Magnetic moments of Ba5Eu2Pd13 (P-3m1)

The starting structure is that of Ba7Al13 (P-3m1), with the Ba on one of its sites replaced by Eu, and Al replaced by Pd.

Method
VASP relaxed the atoms and the lattice in PBE+U, with PBE PAW potentials (Pd, Ba_sv_GW, Eu), a 520 eV cutoff, Gaussian smearing of 0.1 eV, U = 6 eV on Eu f and 6×6×2 k-points along the computed cell's own vectors. The spins are collinear and spin–orbit coupling is left out, so no moment has an orbital part. An atom's moment is the part within a sphere round it, so the atoms' moments needn't add up to the cell's. In a test, a search of spin orders like the one below ended with antiparallel spins for three in four known antiferromagnets, and with parallel ones for seven in eight ferromagnets.

Computing times, on virtual CPUs of a shared Intel Xeon server
Method | k-points | Work | Runs | Total CPU time
PBE+U (VASP) | 6×6×2 | 1 cell of 20 atoms, relaxed | 3 | 19 h
A total includes any relaxation, mostly from another method's geometry, and further runs for band edges, spin states, other properties or references, whose cells and meshes can differ.

The PBE+U formation energy is against the pure elements, each relaxed by the same method, and has no fitted corrections. In a test on known compounds, such values lay typically 0.05 eV per atom from measured enthalpies, and over 0.18 in one case of ten. It doesn't show whether the crystal is stable against other compounds.

Structure
The crystal is trigonal (P-3m1). Its 20-atom cell in fractional coordinates:
a, b, c = 5.639, 5.639, 16.365 Å; α, β, γ = 90°, 90°, 120°
Pd 0.5 0.5 0.5
Pd 0 0.5 0.5
Pd 0.5 0 0.5
Pd 0.8343 0.1657 0.7909
Pd 0.8343 0.6686 0.7909
Pd 0.3314 0.1657 0.7909
Pd 0.6686 0.8343 0.2091
Pd 0.3333 0.6667 0.3561
Pd 0.6667 0.3333 0.6439
Pd 0.3333 0.6667 0.0716
Pd 0.6667 0.3333 0.9284
Pd 0.1657 0.8343 0.2091
Pd 0.1657 0.3314 0.2091
Ba 0.6667 0.3333 0.3196
Ba 0.3333 0.6667 0.6804
Ba 0 0 0.6063
Ba 0 0 0.3937
Ba 0 0 0
Eu 0.6667 0.3333 0.1125
Eu 0.3333 0.6667 0.8875

Spin moments in μB, in the same order of atoms:
PBE+U: 0.00 0.00 0.00 −0.02 −0.02 −0.02 −0.02 0.00 0.00 −0.01 −0.01 −0.02 −0.02 0.00 0.00 0.00 0.00 0.01 6.74 6.74

Results
Property | Method and value
Net spin moment of the 20-atom cell | PBE+U gives 14.21 μB
Formation energy | PBE+U gives −0.569 eV/atom
Volume | PBE+U gives 22.53 Å³ per atom

In PBE+U the state given has parallel spins, and no gap or one of under 0.1 eV. Its spins started with sizes of 7 μB on Eu. The crystal was first relaxed from a start with parallel spins, and one other pattern of signs was then tried at that geometry. The first state is the one given. The other had antiparallel spins that cancel, and lay within 1 meV per atom of Eu of it, above or below. So small a difference leaves the true order open. The relaxation kept the symmetry of the atoms and their starting spins. Any distortions of under 0.02 Å were then averaged out.